Relaxed structures: Co5NiCu2

One point defect at a time was put into Co5NiCu2: Co vacancy (next to 8 Co and 4 Cu); Ni vacancy; Co-on-Cu antisite (next to 10 Co and 2 Cu). The perfect cell has 32 atoms. Its lattice was held, and the atoms relaxed.

Co5NiCu2 (Pmm2), spin-polarized, relaxed in r2SCAN:
{"group": "Pmm2", "cell": {"a": 2.482, "b": 8.203, "c": 4.293}, "sites": [["Co", "1d", 0.5, 0.5, 0.8264], ["Co", "2g", 0, 0.2532, 0.6728], ["Co", "2h", 0.5, 0.2482, 0.1708], ["Cu", "1b", 0, 0.5, 0.3267], ["Cu", "1c", 0.5, 0, 0.8297], ["Ni", "1a", 0, 0, 0.3299]]}

A neutral Co vacancy (next to 8 Co and 4 Cu) in Co5NiCu2 (Pmm2), 32-atom cell, spin-polarized, relaxed in r2SCAN:
{"group": "Amm2", "cell": {"a": 8.203, "b": 9.927, "c": 8.587}, "sites": [["Co", "2b", 0.5, 0, 0.2114], ["Co", "4c", 0.2482, 0, 0.5409], ["Co", "4c", 0.2489, 0, 0.0396], ["Co", "4e", 0.5, 0.2486, 0.2116], ["Co", "8f", 0.2492, 0.2497, 0.0396], ["Co", "8f", 0.2536, 0.1259, 0.2896], ["Co", "8f", 0.2551, 0.1235, 0.788], ["Cu", "2a", 0, 0, 0.2104], ["Cu", "2a", 0, 0, 0.71], ["Cu", "4d", 0, 0.2494, 0.7102], ["Cu", "4e", 0.5, 0.1226, 0.956], ["Cu", "4e", 0.5, 0.1232, 0.4666], ["Ni", "4d", 0, 0.1248, 0.9596], ["Ni", "4d", 0, 0.1253, 0.4603]]}

A neutral Co vacancy (next to 8 Co and 4 Cu) in Co5NiCu2 (Pmm2), 32-atom cell, spin-polarized, relaxed in PBEsol:
{"group": "Amm2", "cell": {"a": 8.074, "b": 9.924, "c": 8.488}, "sites": [["Co", "2b", 0.5, 0, 0.2112], ["Co", "4c", 0.2476, 0, 0.5422], ["Co", "4c", 0.2491, 0, 0.0391], ["Co", "4e", 0.5, 0.2492, 0.2106], ["Co", "8f", 0.2503, 0.2495, 0.039], ["Co", "8f", 0.2555, 0.1253, 0.2906], ["Co", "8f", 0.2559, 0.1221, 0.7868], ["Cu", "2a", 0, 0, 0.2108], ["Cu", "2a", 0, 0, 0.7111], ["Cu", "4d", 0, 0.2498, 0.7105], ["Cu", "4e", 0.5, 0.1229, 0.9559], ["Cu", "4e", 0.5, 0.1229, 0.4674], ["Ni", "4d", 0, 0.1248, 0.4608], ["Ni", "4d", 0, 0.1252, 0.9595]]}

A neutral Ni vacancy in Co5NiCu2 (Pmm2), 32-atom cell, spin-polarized, relaxed in r2SCAN:
{"group": "Amm2", "cell": {"a": 8.203, "b": 9.927, "c": 8.587}, "sites": [["Co", "4c", 0.253, 0, 0.1619], ["Co", "4c", 0.2538, 0, 0.6659], ["Co", "4e", 0.5, 0.1248, 0.5861], ["Co", "4e", 0.5, 0.1253, 0.0866], ["Co", "8f", 0.2467, 0.123, 0.913], ["Co", "8f", 0.2476, 0.1253, 0.416], ["Co", "8f", 0.2515, 0.2496, 0.1638], ["Cu", "2b", 0.5, 0, 0.3361], ["Cu", "2b", 0.5, 0, 0.8369], ["Cu", "4d", 0, 0.1234, 0.5902], ["Cu", "4d", 0, 0.1234, 0.0804], ["Cu", "4e", 0.5, 0.2496, 0.8362], ["Ni", "2a", 0, 0, 0.335], ["Ni", "4d", 0, 0.2499, 0.3354]]}

A neutral Ni vacancy in Co5NiCu2 (Pmm2), 32-atom cell, spin-polarized, relaxed in PBEsol:
{"group": "Amm2", "cell": {"a": 8.074, "b": 9.924, "c": 8.488}, "sites": [["Co", "4c", 0.2546, 0, 0.1626], ["Co", "4c", 0.2559, 0, 0.6663], ["Co", "4e", 0.5, 0.1252, 0.5847], ["Co", "4e", 0.5, 0.1254, 0.0842], ["Co", "8f", 0.2471, 0.1223, 0.9126], ["Co", "8f", 0.2481, 0.1253, 0.4157], ["Co", "8f", 0.2526, 0.2498, 0.1638], ["Cu", "2b", 0.5, 0, 0.3354], ["Cu", "2b", 0.5, 0, 0.8359], ["Cu", "4d", 0, 0.1232, 0.5928], ["Cu", "4d", 0, 0.1232, 0.0817], ["Cu", "4e", 0.5, 0.2497, 0.8351], ["Ni", "2a", 0, 0, 0.3365], ["Ni", "4d", 0, 0.2493, 0.3365]]}

A neutral Co-on-Cu antisite (next to 10 Co and 2 Cu) in Co5NiCu2 (Pmm2), 32-atom cell, spin-polarized, relaxed in r2SCAN:
{"group": "Amm2", "cell": {"a": 8.203, "b": 9.927, "c": 8.587}, "sites": [["Co", "2b", 0.5, 0, 0.838], ["Co", "4c", 0.2519, 0, 0.6634], ["Co", "4c", 0.2535, 0, 0.1644], ["Co", "4e", 0.5, 0.1237, 0.0854], ["Co", "4e", 0.5, 0.1239, 0.5903], ["Co", "8f", 0.248, 0.1246, 0.415], ["Co", "8f", 0.2504, 0.124, 0.9143], ["Co", "8f", 0.2538, 0.2499, 0.1632], ["Cu", "2b", 0.5, 0, 0.3381], ["Cu", "4d", 0, 0.1249, 0.0839], ["Cu", "4d", 0, 0.1253, 0.5843], ["Cu", "4e", 0.5, 0.2486, 0.3373], ["Ni", "2a", 0, 0, 0.3346], ["Ni", "2a", 0, 0, 0.8343], ["Ni", "4d", 0, 0.25, 0.3335]]}

A neutral Co-on-Cu antisite (next to 10 Co and 2 Cu) in Co5NiCu2 (Pmm2), 32-atom cell, spin-polarized, relaxed in PBEsol:
{"group": "Amm2", "cell": {"a": 8.074, "b": 9.924, "c": 8.488}, "sites": [["Co", "2b", 0.5, 0, 0.836], ["Co", "4c", 0.254, 0, 0.1646], ["Co", "4c", 0.2569, 0, 0.6651], ["Co", "4e", 0.5, 0.1235, 0.0835], ["Co", "4e", 0.5, 0.1252, 0.5862], ["Co", "8f", 0.2487, 0.1248, 0.4151], ["Co", "8f", 0.251, 0.1241, 0.9144], ["Co", "8f", 0.2552, 0.25, 0.1638], ["Cu", "2b", 0.5, 0, 0.3361], ["Cu", "4d", 0, 0.1247, 0.5862], ["Cu", "4d", 0, 0.1253, 0.0853], ["Cu", "4e", 0.5, 0.2494, 0.8356], ["Ni", "2a", 0, 0, 0.3357], ["Ni", "2a", 0, 0, 0.8356], ["Ni", "4d", 0, 0.2499, 0.3352]]}
